Relaxed structures: Fe

Films of Fe with (001) faces were cut to different thicknesses. Each has the bulk's composition, and bare surfaces. The in-plane lattice was held at the bulk's, and all atoms relaxed.

The (001) surface of Fe (Fm-3m), 3.5 Å film, spin-polarized, not the ground state, relaxed in PBE:
2
Lattice="2.4627 0 0 0 2.4627 0 0 0 14.7482" pbc="T T F"
Fe 1.231 1.231 6.432
Fe 0 0 8.316

The (001) surface of Fe (Fm-3m), 7.0 Å film, spin-polarized, not the ground state, relaxed in PBE (doubtful):
4
Lattice="2.4627 0 0 0 2.4627 0 0 0 18.2446" pbc="T T F"
Fe 1.231 1.231 6.355
Fe 0 0 8.221
Fe 1.231 1.231 10.024
Fe 0 0 11.889

The (001) surface of Fe (Fm-3m), 14.0 Å film, spin-polarized, not the ground state, relaxed in PBE (doubtful):
8
Lattice="2.4627 0 0 0 2.4627 0 0 0 25.2373" pbc="T T F"
Fe 1.231 1.231 6.113
Fe 0 0 8.03
Fe 1.231 1.231 9.862
Fe 0 0 11.658
Fe 1.231 1.231 13.579
Fe 0 0 15.376
Fe 1.231 1.231 17.207
Fe 0 0 19.124
